Relaxed structures: Al3V3N8

The amount of C in Al3V3N8 was varied, by putting it in place of one N atom (next to 3 Al) in cells of 28 and 14 atoms. In each cell the atoms and the lattice relaxed.

C substituting for N (next to 3 Al) in Al3V3N8 (R3), 6.25% C, spin-polarized, relaxed in PBEsol (GPAW):
{"group": "R3", "cell": {"a": 9.851, "c": 11.403}, "sites": [["Al", "9b", 0.0362, 0.8391, 0.4616], ["Al", "9b", 0.0402, 0.8303, 0.9531], ["C", "3a", 0, 0, 0.902], ["N", "3a", 0, 0, 0.2088], ["N", "3a", 0, 0, 0.4903], ["N", "3a", 0, 0, 0.7691], ["N", "9b", 0.0073, 0.4696, 0.5025], ["N", "9b", 0.0216, 0.54, 0.7619], ["N", "9b", 0.0219, 0.4788, 0.0083], ["N", "9b", 0.0268, 0.5428, 0.2681], ["V", "9b", 0.04, 0.2088, 0.7081], ["V", "9b", 0.0478, 0.2098, 0.2049]]}

C substituting for N (next to 3 Al) in Al3V3N8 (R3), 12.5% C, spin-polarized, relaxed in PBEsol (GPAW):
{"group": "R3", "cell": {"a": 9.915, "c": 5.763}, "sites": [["Al", "9b", 0.1664, 0.4569, 0.5864], ["C", "3a", 0, 0, 0.9384], ["N", "3a", 0, 0, 0.4339], ["N", "9b", 0.1402, 0.7904, 0.3434], ["N", "9b", 0.147, 0.3555, 0.8699], ["V", "9b", 0.1669, 0.7102, 0.0762]]}
